Relaxed structures: Ba3Ru2BiO9

One point defect at a time was put into Ba3Ru2BiO9: O vacancy (next to 2 Ru); Ru vacancy. The perfect cell has 30 atoms. Its lattice was held, and the atoms relaxed.

Ba3Ru2BiO9 (P-3m1), relaxed in r2SCAN:
{"group": "P-3m1", "cell": {"a": 5.85, "c": 7.19}, "sites": [["Ba", "1a", 0, 0, 0], ["Ba", "2d", "1/3", "2/3", 0.6661], ["Bi", "1b", 0, 0, 0.5], ["O", "3e", 0, 0.5, 0], ["O", "6i", 0.1795, 0.359, 0.3127], ["Ru", "2d", "1/3", "2/3", 0.1455]]}

Ba3Ru2BiO9 (P-3m1), relaxed in PBEsol:
{"group": "P-3m1", "cell": {"a": 5.812, "c": 7.151}, "sites": [["Ba", "1a", 0, 0, 0], ["Ba", "2d", "1/3", "2/3", 0.6668], ["Bi", "1b", 0, 0, 0.5], ["O", "3e", 0, 0.5, 0], ["O", "6i", 0.1795, 0.3591, 0.3121], ["Ru", "2d", "1/3", "2/3", 0.1448]]}

A neutral O vacancy (next to 2 Ru) in Ba3Ru2BiO9 (P-3m1), 30-atom cell, relaxed in r2SCAN:
{"group": "C2/m", "cell": {"a": 10.133, "b": 5.85, "c": 14.38, "beta": 90.0}, "sites": [["Ba", "2a", 0, 0, 0], ["Ba", "2c", 0, 0, 0.5], ["Ba", "4i", 0.1669, 0.5, 0.3398], ["Ba", "4i", 0.1694, 0.5, 0.8258], ["Bi", "4i", 0.0011, 0, 0.2509], ["O", "2d", 0, 0.5, 0.5], ["O", "4e", 0.25, 0.25, 0], ["O", "4f", 0.25, 0.25, 0.5], ["O", "4i", 0.1803, 0, 0.3402], ["O", "4i", 0.1883, 0, 0.8317], ["O", "8j", 0.0722, 0.2724, 0.1448], ["O", "8j", 0.0863, 0.2674, 0.6576], ["Ru", "4i", 0.1656, 0.5, 0.5739], ["Ru", "4i", 0.1743, 0.5, 0.0745]]}

A neutral O vacancy (next to 2 Ru) in Ba3Ru2BiO9 (P-3m1), 30-atom cell, relaxed in PBEsol:
{"group": "C2/m", "cell": {"a": 10.067, "b": 5.812, "c": 14.301, "beta": 90.0}, "sites": [["Ba", "2a", 0, 0, 0], ["Ba", "2c", 0, 0, 0.5], ["Ba", "4i", 0.1673, 0.5, 0.8274], ["Ba", "4i", 0.1682, 0.5, 0.3389], ["Bi", "4i", 0.0016, 0, 0.2495], ["O", "2d", 0, 0.5, 0.5], ["O", "4e", 0.25, 0.25, 0], ["O", "4f", 0.25, 0.25, 0.5], ["O", "4i", 0.1824, 0, 0.3416], ["O", "4i", 0.1883, 0, 0.8304], ["O", "8j", 0.074, 0.2717, 0.1453], ["O", "8j", 0.0859, 0.2683, 0.6565], ["Ru", "4i", 0.1649, 0.5, 0.5734], ["Ru", "4i", 0.1723, 0.5, 0.0725]]}

A neutral Ru vacancy in Ba3Ru2BiO9 (P-3m1), 30-atom cell, relaxed in r2SCAN:
29
Lattice="5.8503 0 0 -2.9251 5.0665 0 0 0 14.3798" pbc="T T T"
Ba 0 0 -0.001
O 2.925 0.017 0.016
O 1.477 2.525 0.016
O 4.373 2.525 0.016
Ru 2.925 1.689 1.03
O 1.538 0.888 2.213
O 4.313 0.888 2.213
O 2.925 3.291 2.213
Ba 0 3.378 2.609
Bi 0 0 3.537
O 0 1.675 4.65
O -1.474 4.229 4.65
O 1.474 4.229 4.65
Ba 2.925 1.689 4.797
Ba 0 0 6.935
O 2.925 0.128 7.367
O 1.573 2.469 7.367
O 4.277 2.469 7.367
Ru 2.925 1.689 8.282
Ba 0 3.378 9.431
O 1.588 0.917 9.577
O 4.262 0.917 9.577
O 2.925 3.233 9.577
Bi 0 0 10.764
Ba 2.925 1.689 11.96
O 0 1.837 12.202
O -1.334 4.148 12.202
O 1.334 4.148 12.202
Ru 0 3.378 13.363

A neutral Ru vacancy in Ba3Ru2BiO9 (P-3m1), 30-atom cell, relaxed in PBEsol:
29
Lattice="5.8122 0 0 -2.9061 5.0335 0 0 0 14.3012" pbc="T T T"
Ba 0 0 0.005
O 2.906 0.016 0.021
O 1.467 2.509 0.021
O 4.345 2.509 0.021
Ru 2.906 1.678 1.024
O 1.538 0.888 2.206
O 4.274 0.888 2.206
O 2.906 3.258 2.206
Ba 0 3.356 2.616
Bi 0 0 3.531
O 0 1.681 4.645
O -1.451 4.193 4.645
O 1.451 4.193 4.645
Ba 2.906 1.678 4.796
Ba 0 0 6.901
O 2.906 0.119 7.297
O 1.556 2.457 7.297
O 4.256 2.457 7.297
Ru 2.906 1.678 8.23
Ba 0 3.356 9.318
O 1.579 0.912 9.508
O 4.233 0.912 9.508
O 2.906 3.21 9.508
Bi 0 0 10.714
Ba 2.906 1.678 11.882
O 0 1.82 12.149
O -1.33 4.124 12.149
O 1.33 4.124 12.149
Ru 0 3.356 13.304
